Crystal record: BaLu2S4 (Fd-3m)

BaLu2S4 was modelled from BaLu2O4 (Fd-3m) by replacing O by S.

The geometry is from r2SCAN (our DFT code, 500 eV cutoff) under symmetry constraints. Values from the hybrid HSE06 (VASP) and PBEsol (our DFT code) follow a separate relaxation.

Computing times, on virtual CPUs of a shared AMD EPYC server
Method | k-points | One run
r2SCAN (our DFT code) | 4×4×4 | 56 s on 1 CPU
PBEsol (our DFT code) | 4×4×4 | 35 s on 1 CPU
r2SCAN+D3(BJ)-ATM (our DFT code) | 4×4×4 | 32 s on 1 CPU
MS0 (VASP) | 4×4×4 | not given
RS-DDH (VASP) | 2×2×2 | not given
HSE06 (VASP) | 2×2×2 | not given
One run is the wall time to compute the 14-atom cell from scratch, at fixed geometry with those k-points, plus any analysis of its bands, orbitals and charges, which differs between methods. One run of RS-DDH (VASP) leaves out the run for its permittivity. Semilocal runs correct the energies, forces and stresses of HSE06 (VASP) for a coarse k-mesh, and a single run's time leaves them out.

The formation energy's elemental references include the S8 molecule. The HSE06 k-mesh is coarse, which can put its gap about 0.05 eV off.

Band gap (eV): r2SCAN gives 2.80, HSE06 gives 3.48, PBEsol gives 2.24
Formation energy (eV/atom): r2SCAN gives −2.307, HSE06 gives −2.209, PBEsol gives −2.020
Volume per atom (Å³): r2SCAN gives 28.63, HSE06 gives 28.85, PBEsol gives 27.77
Mean static permittivity: r2SCAN gives 12.7, PBEsol gives 13.6
Harmonic-mean electron mass (m_e): r2SCAN gives 0.521, PBEsol gives 0.496
Harmonic-mean hole mass (m_e): r2SCAN gives 0.91, PBEsol gives 0.82

In r2SCAN the gap is indirect; the valence edge is mainly S p; the conduction edge is mainly Lu d.

At 0 K, r2SCAN finds no imaginary vibration at the zone centre, though PBEsol finds almost no stiffness against one strain.

The crystal is cubic (Fd-3m). Its primitive cell in POSCAR format:
BaLu2S4
1.0
0 5.8522 5.8522
5.8522 0 5.8522
5.8522 5.8522 0
S Ba Lu
8 2 4
Direct
0.8943 0.8943 0.8943
0.3557 0.3557 0.3557
0.9329 0.3557 0.3557
0.3171 0.8943 0.8943
0.8943 0.8943 0.3171
0.3557 0.3557 0.9329
0.3557 0.9329 0.3557
0.8943 0.3171 0.8943
0.75 0.75 0.75
0.5 0.5 0.5
0.125 0.125 0.125
0.625 0.125 0.125
0.125 0.125 0.625
0.125 0.625 0.125

Ba has 4 S at 2.93 Å; Lu has 6 S at 2.72 Å.